Tetragonal Ho4Mn4In7 from first principles

The starting structure is that of Tm4Mn4Sn7 (I4/mmm), with Tm replaced by Ho, and Sn replaced by In.

Method
VASP relaxed the atoms and the lattice in PBE, with PBE PAW potentials (Mn_pv, In_d, Ho_3), a 520 eV cutoff, Gaussian smearing of 0.1 eV and 5×5×5 k-points along the computed cell's own vectors. The spins are collinear and spin–orbit coupling is left out, so no moment has an orbital part. An atom's moment is the part within a sphere round it, so the atoms' moments needn't add up to the cell's. In a test, such moments on V to Ni lay typically 0.2 to 0.4 μB from measured ordered moments. In a test, a search of spin orders like the one below ended with antiparallel spins for three in four known antiferromagnets, and with parallel ones for seven in eight ferromagnets.

Computing times, on virtual CPUs of a shared Intel Xeon server
Method | k-points | Work | Runs | Total CPU time
PBE (VASP) | 5×5×5 | 1 cell of 30 atoms, relaxed | 9 | 32 h
A total includes any relaxation, mostly from another method's geometry, and further runs for band edges, spin states, other properties or references, whose cells and meshes can differ.

The 4f electrons of Ho are frozen in the core, as in Ho³⁺, so no computed moment includes theirs. By Hund's rules the free ion has 10 μB, from spin and orbit together, and a crystal's field can lower that. The PBE formation energy is against the pure elements, each relaxed by the same method, and has no fitted corrections. In a test on known compounds, such values lay typically 0.05 eV per atom from measured enthalpies, and over 0.18 in one case of ten. It doesn't show whether the crystal is stable against other compounds.

Structure
The crystal is tetragonal (I4/mmm). Its 30-atom cell in extended XYZ format, in Å:
30
Lattice="0 0 -5.973 7.549 -7.549 -2.9865 -7.549 -7.549 2.9865" pbc="T T T"
Mn 2.306 -5.243 -4.48
Mn -2.306 -5.243 -4.48
Mn -2.306 -9.855 -1.493
Mn 2.306 -5.243 -1.493
Mn -2.306 -5.243 -1.493
Mn 2.306 -9.855 -4.48
Mn 2.306 -9.855 -1.493
Mn -2.306 -9.855 -4.48
In 4.478 -4.478 -5.973
In 0 -10.618 0
In 0 0 -1.474
In -3.069 -7.549 -2.987
In 3.071 -3.071 -2.987
In -3.071 -3.071 -2.987
In 1.495 -7.549 -5.973
In 0 -6.054 -2.987
In 3.069 -7.549 -2.987
In 0 0 -4.499
In 0 -9.044 -2.987
In 0 -4.48 0
In -1.495 -7.549 0
In -4.478 -4.478 0
Ho 0 -2.925 -2.987
Ho 2.137 -2.137 -5.973
Ho 5.412 -5.412 -2.987
Ho 0 -12.173 -2.987
Ho -4.624 -7.549 0
Ho -5.412 -5.412 -2.987
Ho -2.137 -2.137 0
Ho 4.624 -7.549 -5.973

Spin moments in μB, without the 4f electrons of Ho, in the same order of atoms:
PBE: 3.50 −3.50 3.50 3.50 −3.50 −3.50 −3.50 3.50 −0.10 0.00 0.00 0.00 −0.10 0.10 0.00 0.00 0.00 0.00 0.00 0.00 0.00 0.10 0.00 −0.12 −0.12 0.00 0.00 0.12 0.12 0.00

Results
Property | Method and value
Net spin moment of the 30-atom cell, without the 4f electrons of Ho | PBE gives 0.00 μB
Formation energy | PBE gives −0.159 eV/atom
Volume | PBE gives 22.69 Å³ per atom

In PBE the state given has antiparallel spins that cancel, and no gap or one of under 0.1 eV. Its spins started with sizes of 4 μB on Mn. The crystal was first relaxed from a start with parallel spins, and two other patterns of signs were then tried at that geometry. The lower lay 4 meV per atom of Mn below the first state, so it was relaxed in its turn and is the one given. The first had parallel spins, with a net moment of 27.13 μB for this cell. So small a difference leaves the true order open. The relaxation kept the symmetry of the atoms and their starting spins. Any distortions of under 0.02 Å were then averaged out.